Relaxed structures from a DFT study of InP (F-43m) with Te on 3.7% of the P sites (7.3×10²⁰ cm⁻³); periodic array of neutral dopants, at the undoped r2SCAN+rVV10 lattice

They can include metastable forms, forms that only their symmetry keeps from distorting, and reference structures, such as a clean host or a free molecule. Many lattices were held, and may come from another functional.

A doped cell (In27P26Te), relaxed in r2SCAN on the undoped crystal's lattice:
{"group": "F-43m", "cell": {"a": 17.657}, "sites": [["In", "4a", 0, 0, 0], ["In", "16e", 0.1575, 0.1575, 0.3425], ["In", "16e", 0.1666, 0.1666, 0.6666], ["In", "24f", 0, 0, 0.3336], ["In", "48h", 0.0013, 0.1669, 0.8331], ["P", "16e", 0.0832, 0.0832, 0.9168], ["P", "16e", 0.0833, 0.0833, 0.5833], ["P", "24g", 0.0838, 0.25, 0.75], ["P", "48h", 0.0819, 0.0819, 0.2486], ["Te", "4c", 0.25, 0.25, 0.25]]}
